Computed properties of Pb3Zr2S7 (I4/mmm)

Pb3Zr2S7 was derived from Pb3Zr2Te7 (I4/mmm; itself made from Ba3Zr2S7 by substitution) by replacing Te by S.

Method
PBEsol: plane-wave DFT (our DFT code), gave the structure
PET-OMat-S: machine-learned potential, relaxed for itself
r2SCAN: meta-GGA DFT (our DFT code), at the PBEsol geometry
PBE: plane-wave DFT (VASP), at the PBEsol geometry

Computing times, on virtual CPUs of a shared Intel Xeon (Granite Rapids) server
Method | k-points | One run
PBEsol (our DFT code) | 5×5×5 | 83 s on 1 CPU
PBE (VASP) | 5×5×5 | not given
r2SCAN (our DFT code) | 5×5×5 | 60 s on 1 CPU
PET-OMat-S | n/a | under 1 s on 1 CPU
One run is the wall time to compute the 12-atom cell from scratch, at fixed geometry with those k-points, plus any analysis of its bands, orbitals and charges, which differs between methods.

A machine-learned potential finds that this structure, once disturbed, distorts and gains at least 137 meV per atom. Spin-orbit coupling is left out of the properties listed below, though the crystal holds Pb. The formation energy's elemental references include the S8 molecule.

Structure
The crystal is tetragonal (I4/mmm). Its primitive cell in extended XYZ format, in Å:
12
Lattice="0 -4.9438 0 -4.9438 0 0 2.4719 -2.4719 -12.0185" pbc="T T T"
Zr -2.472 -2.472 -2.53
Zr 0 -4.944 -9.489
S -2.472 -4.944 -9.685
S 0 -2.472 -9.685
S -2.472 -2.472 0
S -2.472 -2.472 -4.982
S 0 -2.472 -2.333
S -2.472 -4.944 -2.333
S 0 -4.944 -7.037
Pb -2.472 -2.472 -7.751
Pb 0 -4.944 -4.268
Pb 0 0 0

Zr has 6 S at 2.45 to 2.53 Å.

Properties
Property | Method and value
Band gap (eV) | PBEsol gives 0.28, r2SCAN gives 0.65, PBE gives 0.37
Formation energy (eV/atom) | PBEsol gives −0.880, PET-OMat-S gives −0.858
Volume per atom (Å³) | PBEsol gives 24.48, PET-OMat-S gives 25.55
Harmonic-mean electron mass (m_e) | r2SCAN gives 0.313

Stability
At 0 K, PET-OMat-S finds it unstable, with imaginary vibration at the zone centre (down to 106i cm⁻¹).